Crystal record: CsNaS (R-3m)

CsNaS was modelled from CsRbS (R-3m) by replacing Rb by Na.

How was it computed?
The geometry is from PBEsol (Quantum ESPRESSO, 45 Ry cutoff) under symmetry constraints. Values from the hybrid HSE06 (VASP), the machine-learned potential PET-OMAD-S and r2SCAN (VASP) follow a separate relaxation.

Computing times, on virtual CPUs of a shared Intel Xeon server
Method | k-points | One run
PBEsol (Quantum ESPRESSO) | 5×5×5 | 3.3 min on 1 CPU
r2SCAN (VASP) | 5×5×5 | not given
mBEEF (VASP) | 5×5×5 | not given
DSH (VASP) | 3×3×3 | not given
HSE06 (VASP) | 3×3×3 | not given
PET-OMAD-S | n/a | under 1 s on 1 CPU
One run is the wall time to compute the 6-atom cell from scratch, at fixed geometry with those k-points, plus any analysis of its bands, orbitals and charges, which differs between methods. One run of DSH (VASP) leaves out the run for its permittivity. Semilocal runs correct the energies, forces and stresses of HSE06 (VASP) for a coarse k-mesh, and a single run's time leaves them out.

The formation energy's elemental references include the S8 molecule. The HSE06 k-mesh is coarse, which can put its gap about 0.05 eV off.

Where are the atoms?
The crystal is trigonal (R-3m). Its primitive cell in extended XYZ format, in Å:
6
Lattice="-4.9252 0 0 2.4626 -4.2653 0 2.4626 1.4218 9.4843" pbc="T T T"
S 0 0 7.627
S 0 -2.844 1.857
Na -2.463 -1.422 0.904
Na 2.463 -1.422 8.58
Cs 0 0 3.407
Cs 0 -2.844 6.077

Cs has 3 S at 3.24 Å.

What is known of its stability?
At 0 K, PBEsol finds no imaginary vibration at the zone centre.

What does the calculation predict?
Band gap (eV): PBEsol gives 2.13, HSE06 gives 2.78, r2SCAN gives 2.44
Formation energy (eV/atom): PBEsol gives −1.011, HSE06 gives −1.041, PET-OMAD-S gives −1.011, r2SCAN gives −1.169
Volume per atom (Å³): PBEsol gives 33.21, HSE06 gives 35.49, PET-OMAD-S gives 33.32, r2SCAN gives 34.56
Bulk modulus (GPa): PBEsol gives 14, PET-OMAD-S gives 13
Harmonic-mean electron mass (m_e): PBEsol gives 0.325, r2SCAN gives 0.362
Shear modulus (GPa): PBEsol gives 7, PET-OMAD-S gives 7

In PBEsol the gap is indirect; the valence edge is mainly S p. The hybrid DSH in the program VASP disagrees on the band gap, giving 4.27 eV.